Relaxed structures: RuNbO4

Films of RuNbO4 were cut with (010) or (100) faces. Each has the bulk's composition, and bare surfaces. Indices refer to the conventional cell of the ordered crystal (Cmmm). On the tetragonal axes of the simpler crystal in which Nb and Ru aren't told apart, (010) is of the type {110} and (100) is of the type {110}. The in-plane lattice was held at the bulk's, and all atoms relaxed.

The (010) surface of RuNbO4 (Cmmm), 9.9 Å film, relaxed in PBEsol (GPAW):
18
Lattice="3.0853 0 0 0 6.4849 0 0 0 22.1769" pbc="T T F"
O 0 0 6.574
Nb 1.543 0 7.706
O 1.543 2.011 7.73
O 1.543 4.474 7.73
Ru 0 3.242 7.843
O 0 0 9.098
O 0 3.242 9.77
Ru 0 0 11.088
O 1.543 1.254 11.088
Nb 1.543 3.242 11.088
O 1.543 5.231 11.088
O 0 3.242 12.407
O 0 0 13.078
Ru 0 3.242 14.334
O 1.543 2.011 14.447
O 1.543 4.474 14.447
Nb 1.543 0 14.471
O 0 0 15.603

The (100) surface of RuNbO4 (Cmmm), 9.7 Å film, relaxed in PBEsol (GPAW):
18
Lattice="6.5869 0 0 0 3.0853 0 0 0 22.0026" pbc="T T F"
O 3.293 1.543 6.563
O 1.256 0 7.575
Ru 3.293 0 7.624
O 5.331 0 7.575
Nb 0 1.543 7.9
O 3.293 1.543 8.999
O 0 1.543 9.72
Ru 0 0 11.001
O 2.006 0 11.001
O 4.58 0 11.001
Nb 3.293 1.543 11.001
O 0 1.543 12.283
O 3.293 1.543 13.004
Nb 0 1.543 14.102
O 1.256 0 14.427
Ru 3.293 0 14.379
O 5.331 0 14.427
O 3.293 1.543 15.439
